Relaxed structures: Se

Shear strain was applied to pure Se between [11-20] and [0001]. The strain is the decrease of the right angle between them, in hundredths of a radian. Only the atoms relaxed in the strained cells.

Se (P3121), relaxed in vdW-DF2 (SIESTA):
{"group": "P3_121", "cell": {"a": 4.5, "c": 5.313}, "sites": [["Se", "3a", 0, 0.2318, "2/3"]]}

Se (P3121), +0.75% shear strain between [11-20] and [0001], relaxed in rev-vdW-DF2 (VASP) (doubtful):
3
Lattice="2.0563 0.0077 3.5616 2.0563 0.0077 -3.5616 0.0194 5.1648 0" pbc="T T T"
Se 2.567 1.729 -2.686
Se 0.522 3.443 -0.879
Se 3.099 0.016 0.003

Se (P3121), +0.75% shear strain between [11-20] and [0001], relaxed in r2SCAN+D3(BJ) (VASP):
3
Lattice="2.1585 0.0075 3.7387 2.1585 0.0075 -3.7387 0.0203 5.0207 0" pbc="T T T"
Se 2.653 1.68 -2.891
Se 0.506 3.346 -0.85
Se 3.337 0.017 0.003

Se (P3121), +0.75% shear strain between [11-20] and [0001], relaxed in vdW-DF2 (SIESTA):
3
Lattice="2.2502 0.0079 3.8975 2.2502 0.0079 -3.8975 0.0212 5.3124 0" pbc="T T T"
Se 2.777 1.778 -2.995
Se 0.538 3.541 -0.905
Se 3.457 0.018 0.002

Se (P3121), +1.5% shear strain between [11-20] and [0001], relaxed in rev-vdW-DF2 (VASP) (doubtful):
3
Lattice="2.0563 0.0154 3.5616 2.0563 0.0154 -3.5616 0.0387 5.1648 0" pbc="T T T"
Se 2.57 1.736 -2.687
Se 0.538 3.442 -0.881
Se 3.099 0.033 0.007

Se (P3121), +1.5% shear strain between [11-20] and [0001], relaxed in r2SCAN+D3(BJ) (VASP):
3
Lattice="2.1585 0.015 3.7387 2.1585 0.015 -3.7387 0.0407 5.0207 0" pbc="T T T"
Se 2.658 1.687 -2.893
Se 0.521 3.345 -0.851
Se 3.337 0.034 0.005

Se (P3121), +1.5% shear strain between [11-20] and [0001], relaxed in vdW-DF2 (SIESTA):
3
Lattice="2.2502 0.0159 3.8975 2.2502 0.0159 -3.8975 0.0424 5.3124 0" pbc="T T T"
Se 2.782 1.785 -2.996
Se 0.553 3.54 -0.906
Se 3.457 0.035 0.004

Se (P3121), +2.25% shear strain between [11-20] and [0001], relaxed in rev-vdW-DF2 (VASP) (doubtful):
3
Lattice="2.0563 0.0231 3.5616 2.0563 0.0231 -3.5616 0.0581 5.1648 0" pbc="T T T"
Se 2.574 1.744 -2.689
Se 0.554 3.442 -0.883
Se 3.1 0.049 0.01

Se (P3121), +2.25% shear strain between [11-20] and [0001], relaxed in r2SCAN+D3(BJ) (VASP):
3
Lattice="2.1585 0.0225 3.7387 2.1585 0.0225 -3.7387 0.061 5.0207 0" pbc="T T T"
Se 2.662 1.693 -2.894
Se 0.537 3.344 -0.852
Se 3.338 0.051 0.008

Se (P3121), +2.25% shear strain between [11-20] and [0001], relaxed in vdW-DF2 (SIESTA):
3
Lattice="2.2502 0.0238 3.8975 2.2502 0.0238 -3.8975 0.0636 5.3124 0" pbc="T T T"
Se 2.787 1.792 -2.997
Se 0.569 3.539 -0.907
Se 3.458 0.053 0.007
